Computed properties of Co3Ni3PdZn (P4mm)

Co3Ni3PdZn was derived from Co3Pt3PdZn (P4mm; itself made from CoPt by substitution) by replacing Pt by Ni.

Structure relaxed by PBEsol in the program VASP. Relaxed separately: the machine-learned potential MACE-MPA-0.

Computing times, on virtual CPUs of a shared server
Method | k-points | One run
PBEsol (VASP) | 13×13×3 | 2.5 min on 6 CPUs
MACE-MPA-0 | n/a | under 1 s on 1 CPU
One run is the wall time to compute the 8-atom cell from scratch, at fixed geometry with those k-points, plus any analysis of its bands, orbitals and charges, which differs between methods.

The density of states is a broadened average over interpolated bands, and can be 20% or more from the value at the Fermi level itself. The spins were started parallel, and another order may lie lower.

The crystal is tetragonal (P4mm). Its primitive cell in extended XYZ format, in Å:
8
Lattice="2.5353 0 0 0 2.5353 0 0 0 14.0213" pbc="T T T"
Co 0 0 0.077
Co 0 0 3.444
Co 0 0 6.806
Zn 0 0 10.685
Pd 1.268 1.268 8.698
Ni 1.268 1.268 1.77
Ni 1.268 1.268 5.127
Ni 1.268 1.268 12.467

Property | PBEsol | MACE-MPA-0
Formation energy (eV/atom) | −0.022 | −0.026
Spin moment per atom (μB) | 0.87 | n/a
Volume per atom (Å³) | 11.27 | 11.90
Bulk modulus (GPa) | n/a | 190
Density of states at E_F (states/eV per atom) | 1.20 | n/a

It has no band gap in PBEsol, and the states at the Fermi level are mainly Co d and Ni d.

At 0 K, MACE-MPA-0 finds no imaginary vibration at the zone centre.